Computed properties of Hf3Sn2O10 (R-3m)

This crystal was built from Hf3Ti2O10 (R-3m; itself made from HfO2 by substitution) by replacing Ti by Sn.

r2SCAN: meta-GGA DFT (VASP), gave the structure
HSE06: hybrid DFT (VASP), at the r2SCAN geometry
PBEsol: plane-wave DFT (Quantum ESPRESSO), relaxed for itself

Computing times, on virtual CPUs of a shared Intel Xeon server
Method | k-points | One run
r2SCAN (VASP) | 10×10×10 | not given
PBEsol (Quantum ESPRESSO) | 10×10×10 | 6.7 min on 16 CPUs
TM (VASP) | 10×10×10 | not given
HSE06 (VASP) | 5×5×5 | not given
One run is the wall time to compute the 15-atom cell from scratch, at fixed geometry with those k-points, plus any analysis of its bands, orbitals and charges, which differs between methods. Semilocal runs correct the energies, forces and stresses of HSE06 (VASP) for a coarse k-mesh, and a single run's time leaves them out.

A machine-learned potential finds that this structure, once disturbed, distorts and gains at least 34 meV per atom. The HSE06 k-mesh is coarse, which can put its gap about 0.1 eV off.

Property | r2SCAN | HSE06 | PBEsol
Band gap (eV) | 3.11 | 4.01 | 2.43
Formation energy (eV/atom) | −2.949 | n/a | −2.722
Volume per atom (Å³) | 10.75 | n/a | 10.74
Harmonic-mean electron mass (m_e) | 0.503 | n/a | n/a
Harmonic-mean hole mass (m_e) | 1.02 | n/a | n/a

In r2SCAN the gap is indirect; the valence edge is mainly O p; the conduction edge is mainly Sn s, O p and O s.

At 0 K, the machine-learned potential PET-OMat-S finds it unstable, with imaginary vibration in a supercell of 60 atoms (down to 259i cm⁻¹).

The crystal is trigonal (R-3m). Its primitive cell in POSCAR format:
Hf3Sn2O10
1.0
3.5349 0 0
-1.7674 -3.0613 0
0 2.0409 -14.9072
O Sn Hf
10 2 3
Direct
0.4505 0.9011 0.3516
0.7507 0.5013 0.252
0.8495 0.699 0.5485
0.1505 0.301 0.4515
0.2493 0.4987 0.748
0.5495 0.0989 0.6484
0.6499 0.2998 0.9497
0.9501 0.9003 0.8504
0.0499 0.0997 0.1496
0.3501 0.7002 0.0503
0.4003 0.8005 0.2008
0.5997 0.1995 0.7992
0.8006 0.6012 0.4017
0.1994 0.3988 0.5983
0 0 0